Computed properties of Sn2ZnO3 (P-3m1)

Sn2ZnO3 was modelled from Mg2ZnO3 (P-3m1; itself made from MgO by substitution) by replacing Mg by Sn.

We optimised the atoms and lattice with plane-wave r2SCAN in VASP, keeping the symmetry. For comparison we relaxed it with the machine-learned potential SevenNet-l3i5.

Computing times, on virtual CPUs of a shared server
Method | k-points | One run
r2SCAN (VASP) | 14×14×5 | not given
r2SCAN (GPAW) | 14×14×5 | 9.4 min on 8 CPUs
SCAN (VASP) | 14×14×5 | not given
SevenNet-l3i5 | n/a | under 1 s on 1 CPU
One run is the wall time to compute the 6-atom cell from scratch, at fixed geometry with those k-points, plus any analysis of its bands, orbitals and charges, which differs between methods.

A machine-learned potential finds that this structure, once disturbed, distorts and gains at least 284 meV per atom. The density of states is a broadened average over interpolated bands, and can be 20% or more from the value at the Fermi level itself.

The crystal is trigonal (P-3m1). Its primitive cell in JSON:
{"lattice_angstrom": [[3.2942, 0.0, 0.0], [-1.6471, 2.8528, 0.0], [0.0, 0.0, 8.8032]], "species": ["O", "O", "O", "Sn", "Sn", "Zn"], "fractional": [[0.6667, 0.3333, 0.8733], [0.3333, 0.6667, 0.1267], [0.0, 0.0, 0.5], [0.3333, 0.6667, 0.6846], [0.6667, 0.3333, 0.3154], [0.0, 0.0, 0.0]]}

Property | r2SCAN | SevenNet-l3i5
Formation energy (eV/atom) | −0.928 | −0.906
Volume per atom (Å³) | 13.79 | 14.01
Density of states at E_F (states/eV per atom) | 0.13 | n/a

It has no band gap in r2SCAN, and the states at the Fermi level are mainly O p and Sn s.

At 0 K, SevenNet-l3i5 finds it unstable, with imaginary vibration at the zone centre (down to 115i cm⁻¹).